Crystal record: SrMg2InAl (I4mm)

SrMg2InAl was derived from SrMg2InSn (I4mm) by replacing Sn by Al.

Our DFT code relaxed the cell in r2SCAN, with our DFT code's soft PAW datasets, plane waves to 500 eV, Gaussian smearing of 0.1 eV. A copy was also relaxed with PBEsol (our DFT code).

Computing times, on virtual CPUs of a shared AMD EPYC server
Method | k-points | One run
r2SCAN (our DFT code) | 8×8×8 | 46 s on 1 CPU
PBEsol (our DFT code) | 8×8×8 | 32 s on 1 CPU
MS-B86bl (VASP) | 8×8×8 | not given
SCAN (VASP) | 8×8×8 | not given
HSE06 (our DFT code) | 7×7×7 | 60 s on 4 CPUs
One run is the wall time to compute the 5-atom cell from scratch, at fixed geometry with those k-points, plus any analysis of its bands, orbitals and charges, which differs between methods.

The plasma energy is the unscreened one, from the bands' slopes on the Fermi surface, which was sampled on a fine grid of its own, and not on the k-mesh. It is not the plasmon's energy, which is shifted by transitions between bands. Among metals that have been measured, Drude fits to optical data mostly come within 10% of such values for simple and noble metals. They are up to about 40% lower for transition metals and their compounds, and lower still for strongly correlated ones. The mean over directions is a root mean square. The resistivity is only the part that phonons cause in a perfect, ordered crystal, by the Boltzmann equation with harmonic phonons and no thermal expansion. In tests, half of 74 compounds measured 1.1 to 2 times r2SCAN's value, or 1.2 to 2.1 times PBEsol's, in part from their defects. A quarter measured more, carbides often several times as much, and a few about a third less than was computed. The mean over directions is the inverse of the mean conductivity, and is near a polycrystal's value.

The crystal is tetragonal (I4mm). Its primitive cell in extended XYZ format, in Å:
5
Lattice="0 -4.6413 0 -4.6413 0 0 2.3206 -2.3206 -6.2374" pbc="T T T"
Mg -2.321 -4.641 -3.179
Mg 0 -2.321 -3.179
Sr -2.321 -2.321 -6.198
In -2.321 -2.321 -1.34
Al 0 -4.641 -4.874

Property | Method and value
Formation energy (eV/atom) | r2SCAN gives −0.271, PBEsol gives −0.218
Volume per atom (Å³) | r2SCAN gives 26.87, PBEsol gives 26.21
Resistivity from phonons at 300 K (mean over directions), in μΩ cm | r2SCAN gives 17.6, PBEsol gives 17.7
Drude plasma energy (mean over directions), in eV | r2SCAN gives 4.85, PBEsol gives 4.80

It has no band gap in r2SCAN. It has none in HSE06 either.

At 0 K, r2SCAN finds no imaginary vibration in a supercell of 135 atoms.